Relaxed structures: LaIrAuAl5

Films of LaIrAuAl5 were cut with (010) or (100) faces. Each has the bulk's composition, and bare surfaces. Indices refer to the conventional cell of the ordered crystal (Imm2). The in-plane lattice was held at the bulk's, and all atoms relaxed.

The (010) surface of LaIrAuAl5 (Imm2), 11.0 Å film, relaxed in r2SCAN (VASP):
24
Lattice="4.1335 0 0 0 9.9606 0 0 0 23.2086" pbc="T T F"
Al 2.067 1.697 6.69
Al 2.067 8.536 6.665
Al 0 0.032 7.804
Au 0 7.473 7.834
Ir 0 2.407 7.943
La 2.067 4.913 8.036
Al 2.067 1.509 9.301
Al 2.067 8.521 9.394
Al 0 3.474 10.179
Al 0 6.602 10.253
La 0 0.024 11.604
Au 2.067 2.567 11.604
Al 2.067 5.016 11.604
Ir 2.067 7.375 11.604
Al 0 3.474 13.03
Al 0 6.602 12.956
Al 2.067 8.521 13.815
Al 2.067 1.509 13.908
La 2.067 4.913 15.172
Ir 0 2.407 15.266
Al 0 0.032 15.405
Au 0 7.473 15.374
Al 2.067 1.697 16.519
Al 2.067 8.536 16.543

The (010) surface of LaIrAuAl5 (Imm2), 11.0 Å film, relaxed in PBEsol (VASP):
24
Lattice="4.1046 0 0 0 9.9118 0 0 0 23.2086" pbc="T T F"
Al 2.052 8.502 6.642
Al 2.052 1.682 6.667
Au 0 7.412 7.814
Al 0 0.028 7.889
Ir 0 2.423 7.929
La 2.052 4.874 8.06
Al 2.052 1.505 9.301
Al 2.052 8.492 9.392
Al 0 3.468 10.177
Al 0 6.563 10.242
La 0 0.013 11.604
Au 2.052 2.536 11.604
Al 2.052 4.989 11.604
Ir 2.052 7.356 11.604
Al 0 3.468 13.031
Al 0 6.563 12.967
Al 2.052 8.492 13.817
Al 2.052 1.505 13.907
La 2.052 4.874 15.149
Al 0 0.028 15.32
Ir 0 2.423 15.279
Au 0 7.412 15.395
Al 2.052 1.682 16.542
Al 2.052 8.502 16.567

The (100) surface of LaIrAuAl5 (Imm2), 10.3 Å film, relaxed in r2SCAN (VASP):
40
Lattice="7.3307 0 0 0 9.9606 0 0 0 21.2097" pbc="T T F"
Al 0 5.059 6.393
Al 2.252 8.533 6.437
Al 5.079 8.533 6.437
Au 0 2.592 6.503
Al 2.282 1.445 6.56
Al 5.049 1.445 6.56
La 3.665 5.016 6.59
Ir 0 7.425 6.589
Ir 3.665 2.442 8.51
Al 1.429 3.553 8.506
Al 5.902 3.553 8.506
Al 1.322 6.556 8.521
Al 6.008 6.556 8.521
La 0 9.884 8.484
Al 3.665 0.032 8.586
Au 3.665 7.52 8.57
Al 2.35 1.612 10.605
Al 4.981 1.612 10.605
Au 0 2.538 10.605
Al 0 5.006 10.605
La 3.665 4.962 10.605
Ir 0 7.38 10.605
Al 2.223 8.509 10.605
Al 5.108 8.509 10.605
Al 3.665 0.032 12.623
Au 3.665 7.52 12.64
Ir 3.665 2.442 12.7
Al 1.429 3.553 12.704
Al 5.902 3.553 12.704
Al 1.322 6.556 12.688
Al 6.008 6.556 12.688
La 0 9.884 12.726
Al 2.282 1.445 14.65
Al 5.049 1.445 14.65
La 3.665 5.016 14.62
Ir 0 7.425 14.621
Au 0 2.592 14.707
Al 0 5.059 14.817
Al 2.252 8.533 14.773
Al 5.079 8.533 14.773

The (100) surface of LaIrAuAl5 (Imm2), 10.3 Å film, relaxed in PBEsol (VASP):
40
Lattice="7.3276 0 0 0 9.9118 0 0 0 21.2097" pbc="T T F"
Al 0 5.047 6.35
Au 0 2.587 6.53
Al 2.251 8.488 6.452
Al 5.077 8.488 6.452
Al 2.272 1.442 6.578
Al 5.055 1.442 6.578
La 3.664 4.985 6.638
Ir 0 7.408 6.626
Ir 3.664 2.44 8.52
Al 1.431 3.55 8.522
Al 5.897 3.55 8.522
Al 1.33 6.504 8.538
Al 5.997 6.504 8.538
La 0 9.825 8.49
Al 3.664 0.029 8.595
Au 3.664 7.474 8.589
Al 2.342 1.592 10.605
Al 4.986 1.592 10.605
Au 0 2.504 10.605
La 3.664 4.925 10.605
Al 0 4.972 10.605
Ir 0 7.35 10.605
Al 2.212 8.486 10.605
Al 5.116 8.486 10.605
Al 3.664 0.029 12.615
Au 3.664 7.474 12.621
Ir 3.664 2.44 12.69
Al 1.431 3.55 12.688
Al 5.897 3.55 12.688
Al 1.33 6.504 12.672
Al 5.997 6.504 12.672
La 0 9.825 12.72
Al 2.272 1.442 14.632
Al 5.055 1.442 14.632
La 3.664 4.985 14.572
Ir 0 7.408 14.583
Au 0 2.587 14.68
Al 2.251 8.488 14.758
Al 5.077 8.488 14.758
Al 0 5.047 14.859
